Relaxed structures: Zr3TiO8

In Zr3TiO8, every Ti atom was replaced by Si, Ge or Hf. Each began in the structure of Zr3TiO8, and the atoms and the lattice relaxed within its symmetry.

Zr3TiO8 (Amm2), unstable to distortion according to a learned potential, relaxed in LDA (SIESTA):
{"group": "Amm2", "cell": {"a": 3.52, "b": 7.023, "c": 10.218}, "sites": [["O", "2a", 0, 0, 0.1035], ["O", "2a", 0, 0, 0.3508], ["O", "2a", 0, 0, 0.5875], ["O", "2a", 0, 0, 0.8525], ["O", "4e", 0.5, 0.2392, 0.4045], ["O", "4e", 0.5, 0.2425, 0.6486], ["Ti", "2b", 0.5, 0, 0.4994], ["Zr", "2b", 0.5, 0, 0.0001], ["Zr", "4d", 0, 0.2471, 0.25]]}

Zr3SiO8 (Amm2), unstable to distortion according to a learned potential, relaxed in r2SCAN (VASP):
{"group": "Amm2", "cell": {"a": 3.641, "b": 6.644, "c": 10.796}, "sites": [["O", "2a", 0, 0, 0.089], ["O", "2a", 0, 0, 0.3222], ["O", "2a", 0, 0, 0.5713], ["O", "2a", 0, 0, 0.8507], ["O", "4e", 0.5, 0.2078, 0.6558], ["O", "4e", 0.5, 0.2101, 0.4275], ["Si", "2b", 0.5, 0, 0.5259], ["Zr", "2b", 0.5, 0, 0.9952], ["Zr", "4d", 0, 0.2492, 0.7396]]}

Zr3SiO8 (Amm2), unstable to distortion according to a learned potential, relaxed in LDA (SIESTA):
{"group": "Amm2", "cell": {"a": 3.591, "b": 6.64, "c": 10.459}, "sites": [["O", "2a", 0, 0, 0.0939], ["O", "2a", 0, 0, 0.3308], ["O", "2a", 0, 0, 0.5707], ["O", "2a", 0, 0, 0.8546], ["O", "4e", 0.5, 0.2101, 0.6526], ["O", "4e", 0.5, 0.2143, 0.4187], ["Si", "2b", 0.5, 0, 0.5229], ["Zr", "2b", 0.5, 0, 0.9961], ["Zr", "4d", 0, 0.2487, 0.2442]]}

Zr3GeO8 (Amm2), unstable to distortion according to a learned potential, relaxed in r2SCAN (VASP):
{"group": "Amm2", "cell": {"a": 3.613, "b": 6.873, "c": 10.707}, "sites": [["Ge", "2b", 0.5, 0, 0.5139], ["O", "2a", 0, 0, 0.0916], ["O", "2a", 0, 0, 0.3294], ["O", "2a", 0, 0, 0.5777], ["O", "2a", 0, 0, 0.8494], ["O", "4e", 0.5, 0.2247, 0.4168], ["O", "4e", 0.5, 0.2304, 0.6562], ["Zr", "2b", 0.5, 0, 0.9992], ["Zr", "4d", 0, 0.2475, 0.2464]]}

Zr3GeO8 (Amm2), unstable to distortion according to a learned potential, relaxed in LDA (SIESTA):
{"group": "Amm2", "cell": {"a": 3.555, "b": 6.908, "c": 10.429}, "sites": [["Ge", "2b", 0.5, 0, 0.5052], ["O", "2a", 0, 0, 0.0971], ["O", "2a", 0, 0, 0.3389], ["O", "2a", 0, 0, 0.583], ["O", "2a", 0, 0, 0.8515], ["O", "4e", 0.5, 0.2304, 0.4098], ["O", "4e", 0.5, 0.2402, 0.6527], ["Zr", "2b", 0.5, 0, 0.0015], ["Zr", "4d", 0, 0.246, 0.2489]]}

Zr3HfO8 (Amm2), relaxed in LDA (SIESTA):
{"group": "Amm2", "cell": {"a": 3.56, "b": 7.117, "c": 10.228}, "sites": [["Hf", "2b", 0.5, 0, 0.5006], ["O", "2a", 0, 0, 0.1044], ["O", "2a", 0, 0, 0.3547], ["O", "2a", 0, 0, 0.602], ["O", "2a", 0, 0, 0.8539], ["O", "4e", 0.5, 0.2476, 0.6457], ["O", "4e", 0.5, 0.2484, 0.3968], ["Zr", "2b", 0.5, 0, 0.9995], ["Zr", "4d", 0, 0.2495, 0.25]]}

Zr3SiO8 (Amm2), held on the lattice of Zr3TiO8, relaxed in r2SCAN (VASP):
{"group": "Amm2", "cell": {"a": 3.559, "b": 7.085, "c": 10.457}, "sites": [["O", "2a", 0, 0, 0.0902], ["O", "2a", 0, 0, 0.3223], ["O", "2a", 0, 0, 0.5669], ["O", "2a", 0, 0, 0.8494], ["O", "4e", 0.5, 0.2016, 0.6572], ["O", "4e", 0.5, 0.2147, 0.422], ["Si", "2b", 0.5, 0, 0.5256], ["Zr", "2b", 0.5, 0, 0.9899], ["Zr", "4d", 0, 0.2462, 0.2487]]}

Zr3SiO8 (Amm2), held on the lattice of Zr3TiO8, relaxed in LDA (SIESTA):
{"group": "Amm2", "cell": {"a": 3.52, "b": 7.022, "c": 10.218}, "sites": [["O", "2a", 0, 0, 0.0954], ["O", "2a", 0, 0, 0.3307], ["O", "2a", 0, 0, 0.5698], ["O", "2a", 0, 0, 0.8514], ["O", "4e", 0.5, 0.2074, 0.6527], ["O", "4e", 0.5, 0.2185, 0.4157], ["Si", "2b", 0.5, 0, 0.5228], ["Zr", "2b", 0.5, 0, 0.9926], ["Zr", "4d", 0, 0.2449, 0.2503]]}
